Relaxed structures: La3Au2

In La3Au2, a fraction x of the Au atoms was replaced by Ag. Every composition used one cell of 10 atoms with 4 of these sites, and the atoms and the lattice relaxed.

La3Au2 (Fmmm), relaxed in r2SCAN (our DFT code):
{"group": "Fmmm", "cell": {"a": 5.385, "b": 5.387, "c": 19.862}, "sites": [["Au", "8i", 0, 0, 0.4048], ["La", "4a", 0, 0, 0], ["La", "8i", 0, 0, 0.1841]]}

La3Au2 (Fmmm), relaxed in PBEsol (our DFT code):
{"group": "Fmmm", "cell": {"a": 5.327, "b": 5.331, "c": 18.881}, "sites": [["Au", "8i", 0, 0, 0.3986], ["La", "4a", 0, 0, 0], ["La", "8i", 0, 0, 0.1891]]}

La3Au2 (Fmmm), relaxed in BEEF-vdW (VASP):
{"group": "Fmmm", "cell": {"a": 5.435, "b": 5.44, "c": 20.112}, "sites": [["Au", "8i", 0, 0, 0.4054], ["La", "4a", 0, 0, 0], ["La", "8i", 0, 0, 0.185]]}

La3Au2 (Fmmm), relaxed in r2SCAN+D3(BJ)-ATM (our DFT code):
{"group": "Fmmm", "cell": {"a": 5.373, "b": 5.375, "c": 19.367}, "sites": [["Au", "8i", 0, 0, 0.4012], ["La", "4a", 0, 0, 0], ["La", "8i", 0, 0, 0.1875]]}

La3Au2 (Fmmm), relaxed in HSE06 (our DFT code):
{"group": "Fmmm", "cell": {"a": 5.357, "b": 5.359, "c": 20.841}, "sites": [["Au", "8i", 0, 0, 0.409], ["La", "4a", 0, 0, 0], ["La", "8i", 0, 0, 0.1776]]}

La6AgAu3 (Amm2), relaxed in PBEsol (our DFT code):
{"group": "Amm2", "cell": {"a": 5.326, "b": 5.327, "c": 19.008}, "sites": [["Ag", "2a", 0, 0, 0.3994], ["Au", "2a", 0, 0, 0.5998], ["Au", "2b", 0.5, 0, 0.1011], ["Au", "2b", 0.5, 0, 0.8987], ["La", "2a", 0, 0, 0.0018], ["La", "2a", 0, 0, 0.189], ["La", "2a", 0, 0, 0.8096], ["La", "2b", 0.5, 0, 0.3105], ["La", "2b", 0.5, 0, 0.5016], ["La", "2b", 0.5, 0, 0.6885]]}

La6AgAu3 (Amm2), relaxed in BEEF-vdW (VASP):
{"group": "Amm2", "cell": {"a": 5.438, "b": 5.443, "c": 20.225}, "sites": [["Ag", "2a", 0, 0, 0.4054], ["Au", "2a", 0, 0, 0.5926], ["Au", "2b", 0.5, 0, 0.0949], ["Au", "2b", 0.5, 0, 0.9056], ["La", "2a", 0, 0, 0.002], ["La", "2a", 0, 0, 0.1854], ["La", "2a", 0, 0, 0.8144], ["La", "2b", 0.5, 0, 0.3142], ["La", "2b", 0.5, 0, 0.501], ["La", "2b", 0.5, 0, 0.6844]]}

La6AgAu3 (Amm2), relaxed in r2SCAN+D3(BJ)-ATM (our DFT code):
{"group": "Amm2", "cell": {"a": 5.363, "b": 5.375, "c": 19.59}, "sites": [["Ag", "2a", 0, 0, 0.4013], ["Au", "2a", 0, 0, 0.5939], ["Au", "2b", 0.5, 0, 0.0999], ["Au", "2b", 0.5, 0, 0.9034], ["La", "2a", 0, 0, 0.004], ["La", "2a", 0, 0, 0.1893], ["La", "2a", 0, 0, 0.8151], ["La", "2b", 0.5, 0, 0.3096], ["La", "2b", 0.5, 0, 0.4996], ["La", "2b", 0.5, 0, 0.684]]}

La3AgAu (Cmcm), relaxed in PBEsol (our DFT code):
{"group": "Cmcm", "cell": {"a": 5.324, "b": 19.128, "c": 5.327}, "sites": [["Ag", "4c", 0, 0.1494, 0.25], ["Au", "4c", 0, 0.3494, 0.25], ["La", "4c", 0, 0.0606, 0.75], ["La", "4c", 0, 0.2495, 0.75], ["La", "4c", 0, 0.4396, 0.75]]}

La3AgAu (Cmcm), relaxed in BEEF-vdW (VASP):
{"group": "Cmcm", "cell": {"a": 5.449, "b": 20.327, "c": 5.438}, "sites": [["Ag", "4c", 0, 0.3454, 0.25], ["Au", "4c", 0, 0.1579, 0.25], ["La", "4c", 0, 0.066, 0.75], ["La", "4c", 0, 0.2507, 0.75], ["La", "4c", 0, 0.4374, 0.75]]}

La3AgAu (Cmcm), relaxed in r2SCAN+D3(BJ)-ATM (our DFT code):
{"group": "Cmcm", "cell": {"a": 5.376, "b": 19.711, "c": 5.362}, "sites": [["Ag", "4c", 0, 0.3492, 0.25], ["Au", "4c", 0, 0.1561, 0.25], ["La", "4c", 0, 0.0656, 0.75], ["La", "4c", 0, 0.2525, 0.75], ["La", "4c", 0, 0.4403, 0.75]]}

La3AgAu (Cmcm), relaxed in HSE06 (our DFT code):
{"group": "Cmcm", "cell": {"a": 5.401, "b": 20.53, "c": 5.397}, "sites": [["Ag", "4c", 0, 0.3433, 0.25], ["Au", "4c", 0, 0.1597, 0.25], ["La", "4c", 0, 0.0679, 0.75], ["La", "4c", 0, 0.2506, 0.75], ["La", "4c", 0, 0.4338, 0.75]]}

La6Ag3Au (Amm2), relaxed in PBEsol (our DFT code):
{"group": "Amm2", "cell": {"a": 5.326, "b": 5.324, "c": 19.267}, "sites": [["Ag", "2a", 0, 0, 0.4003], ["Ag", "2a", 0, 0, 0.5992], ["Ag", "2b", 0.5, 0, 0.1004], ["Au", "2b", 0.5, 0, 0.901], ["La", "2a", 0, 0, 0.191], ["La", "2a", 0, 0, 0.8107], ["La", "2a", 0, 0, 0.9984], ["La", "2b", 0.5, 0, 0.3109], ["La", "2b", 0.5, 0, 0.4976], ["La", "2b", 0.5, 0, 0.6905]]}

La6Ag3Au (Amm2), relaxed in BEEF-vdW (VASP):
{"group": "Amm2", "cell": {"a": 5.451, "b": 5.456, "c": 20.393}, "sites": [["Ag", "2a", 0, 0, 0.4053], ["Ag", "2a", 0, 0, 0.5932], ["Ag", "2b", 0.5, 0, 0.0954], ["Au", "2b", 0.5, 0, 0.9066], ["La", "2a", 0, 0, 0.1878], ["La", "2a", 0, 0, 0.8159], ["La", "2a", 0, 0, 0.9993], ["La", "2b", 0.5, 0, 0.3128], ["La", "2b", 0.5, 0, 0.4966], ["La", "2b", 0.5, 0, 0.687]]}

La6Ag3Au (Amm2), relaxed in r2SCAN+D3(BJ)-ATM (our DFT code):
{"group": "Amm2", "cell": {"a": 5.376, "b": 5.378, "c": 19.811}, "sites": [["Ag", "2a", 0, 0, 0.4026], ["Ag", "2a", 0, 0, 0.5954], ["Ag", "2b", 0.5, 0, 0.098], ["Au", "2b", 0.5, 0, 0.9053], ["La", "2a", 0, 0, 0.1903], ["La", "2a", 0, 0, 0.8142], ["La", "2a", 0, 0, 0.9992], ["La", "2b", 0.5, 0, 0.3121], ["La", "2b", 0.5, 0, 0.4966], ["La", "2b", 0.5, 0, 0.6864]]}

La3Ag2 (Fmmm), relaxed in r2SCAN (our DFT code):
{"group": "Fmmm", "cell": {"a": 5.417, "b": 5.421, "c": 20.142}, "sites": [["Ag", "8i", 0, 0, 0.4052], ["La", "4a", 0, 0, 0], ["La", "8i", 0, 0, 0.1862]]}

La3Ag2 (Fmmm), relaxed in PBEsol (our DFT code):
{"group": "Fmmm", "cell": {"a": 5.326, "b": 5.329, "c": 19.382}, "sites": [["Ag", "8i", 0, 0, 0.4007], ["La", "4a", 0, 0, 0], ["La", "8i", 0, 0, 0.1904]]}

La3Ag2 (Fmmm), relaxed in BEEF-vdW (VASP):
{"group": "Fmmm", "cell": {"a": 5.461, "b": 5.463, "c": 20.471}, "sites": [["Ag", "8i", 0, 0, 0.4055], ["La", "4a", 0, 0, 0], ["La", "8i", 0, 0, 0.1874]]}

La3Ag2 (Fmmm), relaxed in r2SCAN+D3(BJ)-ATM (our DFT code):
{"group": "Fmmm", "cell": {"a": 5.386, "b": 5.386, "c": 19.889}, "sites": [["Ag", "8i", 0, 0, 0.4037], ["La", "4a", 0, 0, 0], ["La", "8i", 0, 0, 0.1879]]}
